Relaxed structures: Ti3MoSi4

In Ti3MoSi4, a fraction x of the Mo atoms was replaced by W. Every composition used one cell of 16 atoms with 2 of these sites, and the atoms and the lattice relaxed.

Ti6MoWSi8 (Cmmm), relaxed in PBEsol (GPAW):
{"group": "Cmmm", "cell": {"a": 6.967, "b": 8.677, "c": 7.521}, "sites": [["Mo", "2b", 0, 0.5, 0], ["Si", "8n", 0, 0.25, 0.2491], ["Si", "8o", 0.2498, 0.5, 0.2516], ["Ti", "2c", 0, 0.5, 0.5], ["Ti", "2d", 0, 0, 0.5], ["Ti", "4e", 0.25, 0.25, 0], ["Ti", "4f", 0.25, 0.25, 0.5], ["W", "2a", 0, 0, 0]]}

Ti3WSi4 (Pmmm), relaxed in r2SCAN (VASP):
{"group": "Pmmm", "cell": {"a": 3.516, "b": 4.384, "c": 7.491}, "sites": [["Si", "2q", 0, 0, 0.2487], ["Si", "2t", 0.5, 0.5, 0.2513], ["Ti", "1b", 0.5, 0, 0], ["Ti", "1d", 0.5, 0, 0.5], ["Ti", "1g", 0, 0.5, 0.5], ["W", "1e", 0, 0.5, 0]]}
